Relaxed structures: BiSbSe3

In BiSbSe3, every Se atom was replaced by S or Te. Each began in the structure of BiSbSe3, and the atoms and the lattice relaxed within its symmetry.

BiSbSe3 (C2/m), unstable to distortion according to a learned potential, relaxed in HSE06+D3 (VASP):
{"group": "C2/m", "cell": {"a": 14.749, "b": 3.977, "c": 9.875, "beta": 94.97}, "sites": [["Bi", "4i", 0.2356, 0, 0.1853], ["Sb", "4i", 0.0187, 0, 0.7941], ["Se", "4i", 0.065, 0.5, 0.3466], ["Se", "4i", 0.1389, 0.5, 0.9964], ["Se", "4i", 0.1613, 0, 0.6562]]}

BiSbSe3 (C2/m), unstable to distortion according to a learned potential, relaxed in rev-vdW-DF2 (VASP):
{"group": "C2/m", "cell": {"a": 14.755, "b": 4.026, "c": 9.358, "beta": 93.9}, "sites": [["Bi", "4i", 0.229, 0, 0.201], ["Sb", "4i", 0.0243, 0, 0.7901], ["Se", "4i", 0.0647, 0.5, 0.3592], ["Se", "4i", 0.1379, 0.5, 0.9937], ["Se", "4i", 0.1679, 0, 0.6305]]}

BiSbSe3 (C2/m), unstable to distortion according to a learned potential, relaxed in r2SCAN+D3(BJ) (VASP):
{"group": "C2/m", "cell": {"a": 14.757, "b": 3.995, "c": 9.635, "beta": 94.44}, "sites": [["Bi", "4i", 0.2322, 0, 0.1914], ["Sb", "4i", 0.0218, 0, 0.7897], ["Se", "4i", 0.0642, 0.5, 0.3527], ["Se", "4i", 0.139, 0.5, 0.9948], ["Se", "4i", 0.1652, 0, 0.6447]]}

BiSbS3 (C2/m), relaxed in HSE06+D3 (VASP):
{"group": "C2/m", "cell": {"a": 14.451, "b": 3.828, "c": 9.484, "beta": 95.0}, "sites": [["Bi", "4i", 0.2362, 0, 0.1874], ["S", "4i", 0.0585, 0.5, 0.3393], ["S", "4i", 0.145, 0.5, 0.9963], ["S", "4i", 0.1585, 0, 0.6647], ["Sb", "4i", 0.0195, 0, 0.7984]]}

BiSbS3 (C2/m), relaxed in r2SCAN+D3(BJ) (VASP):
{"group": "C2/m", "cell": {"a": 14.414, "b": 3.843, "c": 9.216, "beta": 94.49}, "sites": [["Bi", "4i", 0.2326, 0, 0.1945], ["S", "4i", 0.0586, 0.5, 0.3455], ["S", "4i", 0.1447, 0.5, 0.9947], ["S", "4i", 0.1619, 0, 0.6518], ["Sb", "4i", 0.0223, 0, 0.794]]}

BiSbTe3 (C2/m), unstable to distortion according to a learned potential, relaxed in HSE06+D3 (VASP):
{"group": "C2/m", "cell": {"a": 15.379, "b": 4.257, "c": 10.338, "beta": 95.67}, "sites": [["Bi", "4i", 0.2329, 0, 0.1839], ["Sb", "4i", 0.0184, 0, 0.7844], ["Te", "4i", 0.0731, 0.5, 0.3607], ["Te", "4i", 0.1319, 0.5, 0.9933], ["Te", "4i", 0.1671, 0, 0.6443]]}

BiSbTe3 (C2/m), unstable to distortion according to a learned potential, relaxed in rev-vdW-DF2 (VASP):
{"group": "C2/m", "cell": {"a": 15.521, "b": 4.311, "c": 9.957, "beta": 94.58}, "sites": [["Bi", "4i", 0.2277, 0, 0.196], ["Sb", "4i", 0.0232, 0, 0.786], ["Te", "4i", 0.0706, 0.5, 0.3674], ["Te", "4i", 0.1324, 0.5, 0.9926], ["Te", "4i", 0.1715, 0, 0.627]]}

BiSbTe3 (C2/m), unstable to distortion according to a learned potential, relaxed in r2SCAN+D3(BJ) (VASP):
{"group": "C2/m", "cell": {"a": 15.511, "b": 4.277, "c": 10.268, "beta": 95.03}, "sites": [["Bi", "4i", 0.2305, 0, 0.1868], ["Sb", "4i", 0.0223, 0, 0.7843], ["Te", "4i", 0.0701, 0.5, 0.3604], ["Te", "4i", 0.1329, 0.5, 0.9929], ["Te", "4i", 0.1706, 0, 0.6392]]}

BiSbS3 (C2/m), held on the lattice of BiSbSe3, relaxed in HSE06+D3 (VASP):
{"group": "C2/m", "cell": {"a": 14.749, "b": 3.979, "c": 9.863, "beta": 95.0}, "sites": [["Bi", "4i", 0.2364, 0, 0.1774], ["S", "4i", 0.0478, 0.5, 0.3244], ["S", "4i", 0.1476, 0.5, 0.9986], ["S", "4i", 0.1632, 0, 0.6822], ["Sb", "4i", 0.0247, 0, 0.8049]]}

BiSbS3 (C2/m), held on the lattice of BiSbSe3, relaxed in rev-vdW-DF2 (VASP):
{"group": "C2/m", "cell": {"a": 14.754, "b": 4.028, "c": 9.351, "beta": 93.94}, "sites": [["Bi", "4i", 0.2313, 0, 0.1917], ["S", "4i", 0.0493, 0.5, 0.3334], ["S", "4i", 0.1471, 0.5, 0.9975], ["S", "4i", 0.1678, 0, 0.6587], ["Sb", "4i", 0.0287, 0, 0.8008]]}

BiSbS3 (C2/m), held on the lattice of BiSbSe3, relaxed in r2SCAN+D3(BJ) (VASP):
{"group": "C2/m", "cell": {"a": 14.754, "b": 3.995, "c": 9.635, "beta": 94.47}, "sites": [["Bi", "4i", 0.2343, 0, 0.1831], ["S", "4i", 0.0488, 0.5, 0.3303], ["S", "4i", 0.1475, 0.5, 0.9987], ["S", "4i", 0.1647, 0, 0.6723], ["Sb", "4i", 0.0254, 0, 0.8009]]}
